Relaxed structures: BaO8Cl2

In BaO8Cl2, one O atom in 32 (2-fold site) was replaced by N, F or P. All runs used one cell of 44 atoms, in which the atoms and the lattice relaxed.

BaO8Cl2 (Fddd), relaxed in r2SCAN+D4:
{"group": "Fddd", "origin": 2, "cell": {"a": 7.249, "b": 11.648, "c": 14.304}, "sites": [["Ba", "8b", 0.125, 0.125, 0.625], ["Cl", "16f", 0.125, 0.3214, 0.125], ["O", "32h", 0.0324, 0.0016, 0.8945], ["O", "32h", 0.0876, 0.3533, 0.7046]]}

N substituting for O (2-fold site) in BaO8Cl2 (Fddd), 1 in 32, spin-polarized, relaxed in r2SCAN:
44
Lattice="-7.2895 -0.0007 -0.0051 -0.0056 -5.8763 -7.2131 0.0045 -5.8565 7.197" pbc="T T T"
O -2.084 -5.612 -4.762
O -5.172 -6.098 -4.736
O -0.661 -7.301 -3.911
O -6.585 -4.411 -3.866
Cl -1.808 -6.495 -3.627
Cl -5.447 -5.233 -3.591
Ba -1.814 -2.935 -3.605
O -2.945 -7.318 -3.354
O -4.303 -4.425 -3.297
O -5.728 -6.121 -2.461
O -1.539 -5.624 -2.482
O -3.932 -9.047 -1.158
O -7.021 -8.558 -1.161
O -0.295 -3.242 -1.123
O -3.359 -2.676 -1.141
O -1.153 -10.245 -0.301
O -2.507 -7.364 -0.301
O -4.822 -4.333 -0.295
N -6.129 -1.443 -0.215
Ba -3.657 -11.713 -0.025
Cl -0.01 -9.434 -0.018
Cl -3.653 -8.171 -0.018
Ba -0.008 -5.895 -0.012
Cl -3.653 -3.559 -0.011
Cl -0.004 -2.354 0.016
O -6.16 -10.252 0.26
O -4.79 -7.35 0.261
O -2.537 -4.409 0.256
O -1.127 -1.484 0.266
O -3.382 -9.047 1.122
O -0.283 -8.559 1.123
O -7.091 -3.275 1.144
O -3.898 -2.685 1.138
O -5.738 -5.608 2.43
O -1.549 -6.117 2.451
O -4.326 -7.292 3.314
O -2.958 -4.42 3.309
Cl -5.467 -6.472 3.581
Cl -1.82 -5.238 3.59
Ba -5.47 -2.919 3.576
O -6.611 -7.283 3.866
O -0.676 -4.427 3.871
O -2.096 -6.113 4.73
O -5.194 -5.579 4.707

N substituting for O (2-fold site) in BaO8Cl2 (Fddd), 1 in 32, spin-polarized, relaxed in PBEsol:
44
Lattice="-7.2919 0.01 -0.003 0.0051 -5.8188 -7.195 0.011 -5.8158 7.1925" pbc="T T T"
O -2.086 -5.542 -4.753
O -5.166 -6.062 -4.727
O -0.656 -7.243 -3.901
O -6.583 -4.357 -3.862
Cl -1.805 -6.429 -3.612
Cl -5.445 -5.186 -3.579
Ba -1.814 -2.906 -3.593
O -2.948 -7.252 -3.328
O -4.294 -4.377 -3.281
O -1.527 -5.548 -2.466
O -5.733 -6.079 -2.444
O -3.93 -8.985 -1.148
O -7.006 -8.458 -1.149
O -0.269 -3.235 -1.126
O -3.337 -2.626 -1.139
O -1.151 -10.163 -0.296
O -2.493 -7.291 -0.296
O -4.796 -4.307 -0.294
N -6.1 -1.41 -0.223
Ba -3.663 -11.607 -0.014
Cl -0.002 -9.353 -0.006
Cl -3.643 -8.101 -0.006
Ba -0.005 -5.843 -0.003
Cl -3.633 -3.516 -0.003
Cl -7.25 -2.321 0.007
O -6.153 -10.168 0.28
O -4.784 -7.276 0.281
O -2.504 -4.357 0.278
O -1.097 -1.46 0.265
O -3.367 -8.985 1.139
O -0.278 -8.47 1.14
O -3.895 -2.631 1.146
O -7.057 -3.25 1.151
O -1.546 -6.094 2.447
O -5.749 -5.54 2.43
O -4.331 -7.237 3.316
O -2.965 -4.383 3.297
Cl -5.473 -6.409 3.587
Cl -1.823 -5.204 3.587
Ba -5.471 -2.892 3.577
O -6.623 -7.217 3.884
O -0.675 -4.389 3.872
O -2.107 -6.084 4.733
O -5.191 -5.504 4.713

N substituting for O (2-fold site) in BaO8Cl2 (Fddd), 1 in 32, spin-polarized, relaxed in r2SCAN+D4:
44
Lattice="-7.2583 -0.0022 -0.004 -0.0058 -5.8566 -7.1708 0.0021 -5.8262 7.1462" pbc="T T T"
O -5.146 -6.076 -4.715
O -2.072 -5.589 -4.743
O -0.649 -7.277 -3.895
O -6.555 -4.389 -3.843
Cl -1.797 -6.472 -3.61
Cl -5.42 -5.213 -3.569
O -2.931 -7.296 -3.337
O -4.276 -4.406 -3.274
O -1.529 -5.603 -2.465
O -5.7 -6.101 -2.441
O -3.919 -9.008 -1.164
O -6.992 -8.522 -1.165
O -0.304 -3.226 -1.124
O -3.352 -2.661 -1.143
O -1.154 -10.207 -0.308
O -2.492 -7.329 -0.307
O -4.819 -4.314 -0.301
N -6.11 -1.432 -0.21
Ba -3.649 -11.663 -0.032
Cl -0.012 -9.397 -0.024
Cl -3.639 -8.134 -0.025
Ba -0.015 -5.87 -0.017
Cl -3.647 -3.547 -0.016
Cl -0.015 -2.342 0.017
O -2.535 -4.403 0.247
O -6.132 -10.217 0.254
O -4.773 -7.311 0.255
O -1.137 -1.473 0.27
O -3.371 -9.011 1.115
O -0.283 -8.523 1.117
O -7.074 -3.268 1.143
O -3.887 -2.675 1.135
O -1.539 -6.087 2.426
O -5.71 -5.583 2.403
O -4.298 -7.266 3.283
O -2.943 -4.389 3.285
Ba -1.811 -8.751 3.562
Cl -5.439 -6.447 3.552
Cl -1.808 -5.209 3.566
Ba -5.45 -2.905 3.55
O -6.581 -7.259 3.837
O -0.663 -4.402 3.849
O -2.085 -6.086 4.704
O -5.166 -5.556 4.679

N substituting for O (2-fold site) in BaO8Cl2 (Fddd), 1 in 32, spin-polarized, relaxed in HSE06:
44
Lattice="-7.3705 0.0161 -0.01 0.0031 -5.8972 -7.2937 0.0227 -5.8899 7.2877" pbc="T T T"
O -5.232 -6.103 -4.77
O -2.09 -5.645 -4.794
O -0.685 -7.324 -3.937
O -6.63 -4.424 -3.901
Cl -1.822 -6.518 -3.665
Cl -5.501 -5.242 -3.633
Ba -1.835 -2.943 -3.644
O -2.956 -7.329 -3.398
O -4.361 -4.443 -3.351
O -5.778 -6.121 -2.51
O -1.556 -5.652 -2.53
O -3.95 -9.071 -1.144
O -7.095 -8.589 -1.145
O -0.265 -3.252 -1.113
O -3.379 -2.688 -1.127
O -1.136 -10.279 -0.28
O -2.536 -7.402 -0.283
O -4.828 -4.337 -0.286
N -6.179 -1.45 -0.228
Ba -3.697 -11.756 -0.019
Cl 0.002 -9.476 -0.007
Cl -3.678 -8.201 -0.012
Ba -0.001 -5.924 -0.005
Cl -3.67 -3.564 -0.005
Cl -7.348 -2.353 0.003
O -6.237 -10.274 0.254
O -4.807 -7.384 0.253
O -2.558 -4.404 0.258
O -1.081 -1.496 0.253
O -3.417 -9.07 1.122
O -0.263 -8.609 1.128
O -7.14 -3.258 1.129
O -3.92 -2.699 1.135
O -1.566 -6.138 2.506
O -5.783 -5.636 2.474
O -4.387 -7.306 3.37
O -2.958 -4.449 3.365
Cl -5.521 -6.489 3.621
Cl -1.829 -5.264 3.637
Ba -5.52 -2.924 3.622
O -6.66 -7.29 3.899
O -0.688 -4.463 3.907
O -5.253 -5.599 4.737
O -2.102 -6.132 4.769

F substituting for O (2-fold site) in BaO8Cl2 (Fddd), 1 in 32, spin-polarized, relaxed in r2SCAN:
44
Lattice="-7.3127 0.0172 -0.0359 -0.0209 -5.8861 -7.2023 0.0476 -5.9202 7.2302" pbc="T T T"
O -5.248 -6.128 -4.756
O -2.09 -5.625 -4.747
O -0.701 -7.327 -3.858
O -6.641 -4.428 -3.869
Ba -5.455 -8.831 -3.609
Cl -1.84 -6.5 -3.6
Cl -5.502 -5.255 -3.613
O -2.994 -7.306 -3.339
O -4.35 -4.449 -3.343
O -5.766 -6.136 -2.472
O -1.578 -5.625 -2.458
O -3.884 -9.1 -1.154
O -6.986 -8.608 -1.137
O -0.378 -3.293 -1.108
O -3.337 -2.721 -1.135
F -5.739 -1.224 -0.43
O -2.437 -7.43 -0.315
O -4.893 -4.309 -0.318
O -1.06 -10.333 -0.227
Ba -3.626 -11.773 0
Cl -7.253 -9.475 0.016
Cl -3.599 -8.214 -0.027
Ba -7.291 -5.983 -0.032
Cl -3.694 -3.586 -0.012
Cl -0.115 -2.453 0.071
O -4.722 -7.369 0.233
O -6.096 -10.246 0.327
O -2.617 -4.486 0.269
O -1.181 -1.518 0.32
O -3.345 -9.075 1.128
O -3.925 -2.716 1.141
O -0.25 -8.598 1.173
O -7.202 -3.322 1.195
O -5.752 -5.678 2.399
O -1.518 -6.158 2.466
O -4.339 -7.335 3.334
O -2.91 -4.442 3.315
Ba -1.842 -8.847 3.595
Cl -5.473 -6.496 3.583
Cl -1.786 -5.277 3.605
O -6.617 -7.289 3.916
O -0.635 -4.482 3.9
O -2.084 -6.153 4.739
O -5.175 -5.558 4.662

F substituting for O (2-fold site) in BaO8Cl2 (Fddd), 1 in 32, spin-polarized, relaxed in PBEsol:
44
Lattice="-7.3235 0.0437 -0.0435 -0.0071 -5.844 -7.1952 0.0767 -5.8686 7.2152" pbc="T T T"
O -5.227 -6.082 -4.76
O -2.085 -5.552 -4.754
O -0.686 -7.269 -3.871
O -6.625 -4.367 -3.873
Ba -5.422 -8.743 -3.613
Cl -1.826 -6.435 -3.604
Cl -5.488 -5.204 -3.611
O -2.986 -7.242 -3.334
O -4.328 -4.401 -3.326
O -5.764 -6.098 -2.471
O -1.555 -5.552 -2.459
O -3.867 -9.034 -1.163
O -6.955 -8.489 -1.15
O -0.377 -3.286 -1.119
O -3.327 -2.665 -1.138
F -5.731 -1.184 -0.42
O -2.401 -7.359 -0.328
O -4.892 -4.266 -0.329
O -1.04 -10.249 -0.245
Ba -3.603 -11.667 -0.014
Cl -7.236 -9.367 0.003
Cl -3.571 -8.141 -0.032
Ba -7.268 -5.916 -0.042
Cl -3.688 -3.541 -0.014
Cl -0.102 -2.431 0.06
O -4.695 -7.287 0.234
O -6.079 -10.148 0.323
O -2.606 -4.446 0.268
O -1.175 -1.492 0.319
O -3.315 -9.01 1.127
O -3.923 -2.668 1.146
O -0.228 -8.51 1.173
O -7.183 -3.276 1.182
O -1.491 -6.125 2.447
O -5.742 -5.589 2.372
O -4.323 -7.261 3.305
O -2.887 -4.393 3.297
Ba -1.824 -8.769 3.581
Cl -5.459 -6.416 3.56
Cl -1.762 -5.236 3.591
O -6.609 -7.209 3.9
O -0.603 -4.442 3.893
O -5.154 -5.471 4.642
O -2.068 -6.121 4.728

F substituting for O (2-fold site) in BaO8Cl2 (Fddd), 1 in 32, spin-polarized, relaxed in r2SCAN+D4:
44
Lattice="-7.2749 0.0135 -0.0291 -0.0173 -5.8525 -7.1523 0.0378 -5.8953 7.1872" pbc="T T T"
O -5.225 -6.1 -4.729
O -2.078 -5.595 -4.716
O -0.695 -7.299 -3.823
O -6.611 -4.399 -3.837
Ba -5.428 -8.789 -3.577
Cl -1.832 -6.468 -3.568
Cl -5.473 -5.227 -3.585
O -2.987 -7.271 -3.307
O -4.32 -4.424 -3.318
O -5.735 -6.109 -2.445
O -1.569 -5.592 -2.428
O -3.868 -9.056 -1.146
O -6.949 -8.571 -1.124
O -0.376 -3.276 -1.098
O -3.319 -2.708 -1.13
F -5.719 -1.226 -0.448
O -2.417 -7.391 -0.311
O -4.884 -4.287 -0.318
O -1.06 -10.29 -0.22
Ba -3.614 -11.713 0.011
Cl -7.215 -9.437 0.028
Cl -3.58 -8.17 -0.02
Ba -7.258 -5.955 -0.023
Cl -3.682 -3.57 -0.01
Cl -0.116 -2.441 0.085
O -4.7 -7.321 0.24
O -6.059 -10.209 0.339
O -2.611 -4.476 0.275
O -1.178 -1.502 0.33
O -3.329 -9.029 1.136
O -3.912 -2.699 1.142
O -0.246 -8.556 1.179
O -7.18 -3.321 1.214
O -1.517 -6.128 2.449
O -5.727 -5.654 2.388
O -4.32 -7.317 3.317
O -2.904 -4.411 3.298
Ba -1.829 -8.803 3.582
Cl -5.449 -6.474 3.569
Cl -1.784 -5.248 3.589
O -6.595 -7.263 3.903
O -0.632 -4.456 3.887
O -5.147 -5.538 4.647
O -2.084 -6.126 4.721

F substituting for O (2-fold site) in BaO8Cl2 (Fddd), 1 in 32, spin-polarized, relaxed in HSE06:
44
Lattice="-7.4108 0.0409 -0.0687 -0.034 -5.9397 -7.2999 0.0995 -5.9322 7.2938" pbc="T T T"
O -5.31 -6.135 -4.813
O -2.118 -5.669 -4.817
O -0.731 -7.357 -3.94
O -6.697 -4.447 -3.936
Ba -5.497 -8.867 -3.7
Cl -1.863 -6.539 -3.682
Cl -5.572 -5.271 -3.679
O -3.009 -7.345 -3.428
O -4.426 -4.475 -3.401
O -5.843 -6.15 -2.551
O -1.606 -5.674 -2.547
O -3.904 -9.129 -1.182
O -7.066 -8.629 -1.187
O -0.369 -3.303 -1.146
O -3.386 -2.745 -1.139
O -1.043 -10.363 -0.26
O -2.473 -7.471 -0.332
O -4.913 -4.334 -0.32
F -5.786 -1.21 -0.32
Ba -3.646 -11.822 -0.054
Cl -3.628 -8.251 -0.06
Ba -7.357 -6.001 -0.076
Cl -7.337 -9.495 -0.048
Cl -3.72 -3.614 -0.027
Cl -0.102 -2.449 0.008
O -4.747 -7.415 0.189
O -2.642 -4.506 0.223
O -6.192 -10.269 0.255
O -1.162 -1.524 0.253
O -3.383 -9.108 1.087
O -0.232 -8.652 1.138
O -7.261 -3.261 1.094
O -3.933 -2.766 1.13
O -5.79 -5.695 2.399
O -1.507 -6.175 2.491
O -4.381 -7.325 3.345
O -2.89 -4.474 3.344
Ba -1.872 -8.889 3.595
Cl -5.514 -6.498 3.579
Cl -1.77 -5.299 3.622
O -6.647 -7.292 3.906
O -0.625 -4.506 3.901
O -5.231 -5.563 4.65
O -2.057 -6.169 4.75

P substituting for O (2-fold site) in BaO8Cl2 (Fddd), 1 in 32, spin-polarized, relaxed in r2SCAN:
44
Lattice="-7.464 -0.0284 -0.0158 -0.0521 -6.0694 -7.2259 -0.013 -5.8413 7.0368" pbc="T T T"
Ba -3.601 -6.086 -7.172
O -5.218 -6.253 -4.809
O -1.957 -5.677 -4.806
O -0.54 -7.374 -3.955
O -6.597 -4.587 -3.824
Cl -1.72 -6.603 -3.692
Cl -5.457 -5.425 -3.623
Ba -1.902 -3.034 -3.57
O -2.852 -7.45 -3.509
O -4.291 -4.637 -3.346
O -5.705 -6.355 -2.522
O -1.505 -5.766 -2.51
O -4.053 -9.22 -1.305
O -7.308 -8.617 -1.292
O -3.652 -2.669 -1.217
O -0.723 -3.441 -0.99
O -5.336 -4.205 -0.61
P -6.813 -1.02 -0.507
O -1.225 -10.298 -0.402
O -2.66 -7.529 -0.393
Cl -4.1 -3.607 -0.182
Cl -0.083 -9.477 -0.14
Cl -3.799 -8.353 -0.148
Ba -7.427 -6.026 -0.106
O -6.381 -10.303 0.082
O -4.957 -7.554 0.122
O -3.117 -4.605 0.066
Cl -0.456 -2.549 0.179
O -1.696 -2.002 0.716
O -3.539 -9.247 0.984
O -0.34 -8.626 1.023
O -4.338 -2.805 1.02
O -7.402 -3.507 1.205
O -5.703 -5.59 2.231
O -1.44 -6.148 2.375
O -4.198 -7.244 3.007
O -2.79 -4.379 3.204
Cl -5.389 -6.514 3.32
O -6.482 -7.407 3.54
Cl -1.724 -5.275 3.519
Ba -5.606 -2.944 3.487
O -0.54 -4.557 3.889
O -5.159 -5.677 4.508
O -2.116 -6.164 4.617

P substituting for O (2-fold site) in BaO8Cl2 (Fddd), 1 in 32, spin-polarized, relaxed in PBEsol (doubtful: it relaxed to a cell whose proportions differ from the given one's by over 8%):
44
Lattice="-7.9862 0.0045 -0.0023 -0.0156 -6.2298 -7.0975 -0.0008 -5.6452 6.6173" pbc="T T T"
O -1.999 -5.649 -4.842
O -5.269 -6.458 -4.703
O -0.308 -7.181 -4.182
Cl -1.554 -6.567 -3.772
O -6.542 -4.631 -3.818
O -2.555 -7.543 -3.499
Cl -5.534 -5.596 -3.53
Ba -2.299 -3.111 -3.519
O -4.299 -4.965 -3.117
O -1.305 -5.708 -2.597
O -5.983 -6.514 -2.465
O -0.04 -8.463 -1.548
O -4.726 -9.324 -1.424
O -3.98 -2.539 -1.279
O -0.754 -3.427 -1.131
O -1.661 -10.054 -0.851
O -5.725 -4.02 -0.653
O -3.439 -7.491 -0.573
Cl -0.461 -9.358 -0.458
P -7.299 -0.963 -0.461
Cl -4.452 -8.446 -0.265
Ba -7.702 -5.926 -0.237
Cl -4.443 -3.488 -0.241
O -7.39 -10.269 -0.137
O -3.485 -4.523 -0.044
Cl -0.493 -2.523 0.048
Ba -3.69 -0.038 0.04
O -5.68 -7.802 0.148
O -1.762 -1.973 0.548
O -0.748 -8.488 0.699
O -4 -9.35 0.815
O -4.62 -2.681 0.982
O -0.021 -3.504 1.098
O -5.986 -5.363 1.976
O -1.313 -6.185 2.142
O -4.28 -6.885 2.624
O -2.569 -4.307 2.949
Cl -5.532 -6.29 3.029
O -6.524 -7.287 3.279
Cl -1.591 -5.288 3.284
Ba -6.307 -2.813 3.255
O -0.352 -4.676 3.716
O -5.309 -5.446 4.226
O -2.093 -6.173 4.356

P substituting for O (2-fold site) in BaO8Cl2 (Fddd), 1 in 32, spin-polarized, relaxed in r2SCAN+D4:
44
Lattice="-7.4048 -0.0357 -0.0137 -0.0559 -6.0409 -7.1858 -0.0206 -5.8142 6.998" pbc="T T T"
Ba -3.586 -6.059 -7.134
O -5.19 -6.224 -4.79
O -1.948 -5.654 -4.788
O -0.534 -7.35 -3.933
O -6.565 -4.561 -3.798
Cl -1.715 -6.581 -3.675
Cl -5.423 -5.398 -3.602
O -2.847 -7.429 -3.496
Ba -1.865 -3.021 -3.549
O -4.259 -4.608 -3.331
O -5.665 -6.329 -2.501
O -1.507 -5.745 -2.492
O -4.013 -9.174 -1.304
O -7.249 -8.584 -1.292
O -3.621 -2.663 -1.22
O -0.722 -3.424 -0.984
O -5.305 -4.196 -0.617
P -6.764 -1.015 -0.492
O -1.217 -10.258 -0.398
O -2.626 -7.483 -0.387
Cl -4.07 -3.601 -0.187
Cl -0.077 -9.435 -0.142
Cl -3.764 -8.308 -0.146
Ba -7.389 -6.007 -0.104
O -6.313 -10.266 0.078
O -4.923 -7.511 0.122
O -3.089 -4.601 0.063
Cl -0.458 -2.538 0.188
O -1.699 -1.999 0.728
O -3.506 -9.202 0.985
O -0.328 -8.586 1.022
O -4.309 -2.8 1.014
O -7.344 -3.505 1.212
O -5.677 -5.577 2.221
O -1.443 -6.113 2.357
O -4.173 -7.231 2.994
O -2.797 -4.349 3.183
Cl -5.362 -6.5 3.307
O -6.454 -7.393 3.531
Cl -1.728 -5.241 3.5
Ba -5.544 -2.936 3.471
O -0.549 -4.518 3.871
O -5.13 -5.664 4.496
O -2.116 -6.13 4.598
